Relaxed structures: MgZn7O8

In MgZn7O8, every Zn atom was replaced by Cu, Cd or Sn. Each began in the structure of MgZn7O8, and the atoms and the lattice relaxed within its symmetry.

MgZn7O8 (R3m), relaxed in PBEsol+D3 (SIESTA):
{"group": "R3m", "cell": {"a": 3.213, "c": 62.541}, "sites": [["Mg", "3a", 0, 0, 0.7497], ["O", "3a", 0, 0, 0.0311], ["O", "3a", 0, 0, 0.1566], ["O", "3a", 0, 0, 0.2812], ["O", "3a", 0, 0, 0.4063], ["O", "3a", 0, 0, 0.5315], ["O", "3a", 0, 0, 0.6562], ["O", "3a", 0, 0, 0.7814], ["O", "3a", 0, 0, 0.9064], ["Zn", "3a", 0, 0, 0.1252], ["Zn", "3a", 0, 0, 0.2499], ["Zn", "3a", 0, 0, 0.3749], ["Zn", "3a", 0, 0, 0.5001], ["Zn", "3a", 0, 0, 0.6248], ["Zn", "3a", 0, 0, 0.875], ["Zn", "3a", 0, 0, 0.9997]]}

MgCd7O8 (R3m), relaxed in PBE (Quantum ESPRESSO):
{"group": "R3m", "cell": {"a": 3.569, "c": 70.866}, "sites": [["Cd", "3a", 0, 0, 0.002], ["Cd", "3a", 0, 0, 0.1225], ["Cd", "3a", 0, 0, 0.2502], ["Cd", "3a", 0, 0, 0.378], ["Cd", "3a", 0, 0, 0.4984], ["Cd", "3a", 0, 0, 0.6261], ["Cd", "3a", 0, 0, 0.8743], ["Mg", "3a", 0, 0, 0.7501], ["O", "3a", 0, 0, 0.0332], ["O", "3a", 0, 0, 0.1538], ["O", "3a", 0, 0, 0.2815], ["O", "3a", 0, 0, 0.4095], ["O", "3a", 0, 0, 0.5296], ["O", "3a", 0, 0, 0.6573], ["O", "3a", 0, 0, 0.7778], ["O", "3a", 0, 0, 0.9055]]}

MgCd7O8 (R3m), relaxed in PBEsol+D3 (SIESTA):
{"group": "R3m", "cell": {"a": 3.5, "c": 69.821}, "sites": [["Cd", "3a", 0, 0, 0.0019], ["Cd", "3a", 0, 0, 0.1229], ["Cd", "3a", 0, 0, 0.2503], ["Cd", "3a", 0, 0, 0.3778], ["Cd", "3a", 0, 0, 0.4987], ["Cd", "3a", 0, 0, 0.6261], ["Cd", "3a", 0, 0, 0.8745], ["Mg", "3a", 0, 0, 0.75], ["O", "3a", 0, 0, 0.033], ["O", "3a", 0, 0, 0.1539], ["O", "3a", 0, 0, 0.2813], ["O", "3a", 0, 0, 0.4092], ["O", "3a", 0, 0, 0.5297], ["O", "3a", 0, 0, 0.6571], ["O", "3a", 0, 0, 0.7781], ["O", "3a", 0, 0, 0.9055]]}

MgSn7O8 (R3m), unstable to distortion according to a learned potential, relaxed in PBE (Quantum ESPRESSO) (doubtful):
{"group": "R3m", "cell": {"a": 3.356, "c": 100.744}, "sites": [["Mg", "3a", 0, 0, 0.249], ["O", "3a", 0, 0, 0.0944], ["O", "3a", 0, 0, 0.2266], ["O", "3a", 0, 0, 0.3399], ["O", "3a", 0, 0, 0.4717], ["O", "3a", 0, 0, 0.5842], ["O", "3a", 0, 0, 0.7172], ["O", "3a", 0, 0, 0.8493], ["O", "3a", 0, 0, 0.9628], ["Sn", "3a", 0, 0, 0.1279], ["Sn", "3a", 0, 0, 0.3734], ["Sn", "3a", 0, 0, 0.5054], ["Sn", "3a", 0, 0, 0.6189], ["Sn", "3a", 0, 0, 0.7506], ["Sn", "3a", 0, 0, 0.8827], ["Sn", "3a", 0, 0, 0.9961]]}

MgSn7O8 (R3m), unstable to distortion according to a learned potential, relaxed in r2SCAN (VASP):
{"group": "R3m", "cell": {"a": 3.296, "c": 101.453}, "sites": [["Mg", "3a", 0, 0, 0.7513], ["O", "3a", 0, 0, 0.0376], ["O", "3a", 0, 0, 0.1507], ["O", "3a", 0, 0, 0.283], ["O", "3a", 0, 0, 0.4165], ["O", "3a", 0, 0, 0.5281], ["O", "3a", 0, 0, 0.6603], ["O", "3a", 0, 0, 0.7732], ["O", "3a", 0, 0, 0.9056], ["Sn", "3a", 0, 0, 0.0039], ["Sn", "3a", 0, 0, 0.1168], ["Sn", "3a", 0, 0, 0.2492], ["Sn", "3a", 0, 0, 0.3812], ["Sn", "3a", 0, 0, 0.4943], ["Sn", "3a", 0, 0, 0.6266], ["Sn", "3a", 0, 0, 0.8718]]}
